Relaxed structures: Sr2AgGa4Ge3

In Sr2AgGa4Ge3, one Ga atom in 12 (site 2 of 3) was replaced by Si or In. All runs used one cell of 30 atoms, in which the atoms and the lattice relaxed.

Sr2AgGa4Ge3 (C222), relaxed in r2SCAN (VASP):
{"group": "C222", "cell": {"a": 6.462, "b": 6.546, "c": 10.283}, "sites": [["Ag", "2a", 0, 0, 0], ["Ga", "2c", 0, 0.5, 0.5], ["Ga", "2d", 0, 0, 0.5], ["Ga", "4k", 0.25, 0.25, 0.8718], ["Ge", "2b", 0, 0.5, 0], ["Ge", "4k", 0.25, 0.25, 0.6241], ["Sr", "4k", 0.25, 0.25, 0.2476]]}

Sr2AgGa4Ge3 (C222), relaxed in PBEsol (GPAW):
{"group": "C222", "cell": {"a": 6.433, "b": 6.528, "c": 10.228}, "sites": [["Ag", "2a", 0, 0, 0], ["Ga", "2c", 0, 0.5, 0.5], ["Ga", "2d", 0, 0, 0.5], ["Ga", "4k", 0.25, 0.25, 0.8733], ["Ge", "2b", 0, 0.5, 0], ["Ge", "4k", 0.25, 0.25, 0.625], ["Sr", "4k", 0.25, 0.25, 0.2477]]}

Si substituting for Ga (site 2 of 3) in Sr2AgGa4Ge3 (C222), 1 in 12, relaxed in r2SCAN (VASP):
{"group": "C222", "cell": {"a": 6.495, "b": 19.622, "c": 10.207}, "sites": [["Ag", "2a", 0, 0, 0], ["Ag", "4g", 0, 0.3353, 0], ["Ga", "2c", 0, 0.5, 0.5], ["Ga", "4h", 0, 0.1692, 0.5], ["Ga", "4h", 0, 0.3323, 0.5], ["Ga", "4k", 0.25, 0.25, 0.1235], ["Ga", "8l", 0.2497, 0.4174, 0.8694], ["Ge", "2b", 0, 0.5, 0], ["Ge", "4g", 0, 0.1644, 0], ["Ge", "4k", 0.25, 0.25, 0.3729], ["Ge", "8l", 0.2435, 0.0822, 0.6186], ["Si", "2d", 0, 0, 0.5], ["Sr", "4k", 0.25, 0.25, 0.7565], ["Sr", "8l", 0.2483, 0.4163, 0.2488]]}

Si substituting for Ga (site 2 of 3) in Sr2AgGa4Ge3 (C222), 1 in 12, relaxed in PBEsol (GPAW):
{"group": "C222", "cell": {"a": 6.46, "b": 19.544, "c": 10.173}, "sites": [["Ag", "2a", 0, 0, 0], ["Ag", "4g", 0, 0.3355, 0], ["Ga", "2c", 0, 0.5, 0.5], ["Ga", "4h", 0, 0.1694, 0.5], ["Ga", "4h", 0, 0.3325, 0.5], ["Ga", "4k", 0.25, 0.25, 0.1211], ["Ga", "8l", 0.2494, 0.4175, 0.8703], ["Ge", "2b", 0, 0.5, 0], ["Ge", "4g", 0, 0.1639, 0], ["Ge", "4k", 0.25, 0.25, 0.3709], ["Ge", "8l", 0.2429, 0.0821, 0.6198], ["Si", "2d", 0, 0, 0.5], ["Sr", "4k", 0.25, 0.25, 0.7568], ["Sr", "8l", 0.2483, 0.4163, 0.2491]]}

In substituting for Ga (site 2 of 3) in Sr2AgGa4Ge3 (C222), 1 in 12, relaxed in r2SCAN (VASP):
{"group": "C222", "cell": {"a": 6.506, "b": 19.765, "c": 10.309}, "sites": [["Ag", "2a", 0, 0, 0], ["Ag", "4g", 0, 0.3324, 0], ["Ga", "2c", 0, 0.5, 0.5], ["Ga", "4h", 0, 0.1666, 0.5], ["Ga", "4h", 0, 0.3308, 0.5], ["Ga", "4k", 0.25, 0.25, 0.1283], ["Ga", "8l", 0.2488, 0.0834, 0.875], ["Ge", "2b", 0, 0.5, 0], ["Ge", "4g", 0, 0.168, 0], ["Ge", "4k", 0.25, 0.25, 0.3755], ["Ge", "8l", 0.2381, 0.4129, 0.6286], ["In", "2d", 0, 0, 0.5], ["Sr", "4k", 0.25, 0.25, 0.7537], ["Sr", "8l", 0.2492, 0.4157, 0.243]]}

In substituting for Ga (site 2 of 3) in Sr2AgGa4Ge3 (C222), 1 in 12, relaxed in PBEsol (GPAW):
{"group": "C222", "cell": {"a": 6.471, "b": 19.689, "c": 10.257}, "sites": [["Ag", "2a", 0, 0, 0], ["Ag", "4g", 0, 0.3325, 0], ["Ga", "2c", 0, 0.5, 0.5], ["Ga", "4h", 0, 0.1665, 0.5], ["Ga", "4h", 0, 0.331, 0.5], ["Ga", "4k", 0.25, 0.25, 0.1272], ["Ga", "8l", 0.2486, 0.0835, 0.8763], ["Ge", "2b", 0, 0.5, 0], ["Ge", "4g", 0, 0.168, 0], ["Ge", "4k", 0.25, 0.25, 0.3746], ["Ge", "8l", 0.2387, 0.4133, 0.6293], ["In", "2d", 0, 0, 0.5], ["Sr", "4k", 0.25, 0.25, 0.7533], ["Sr", "8l", 0.2491, 0.4158, 0.2436]]}
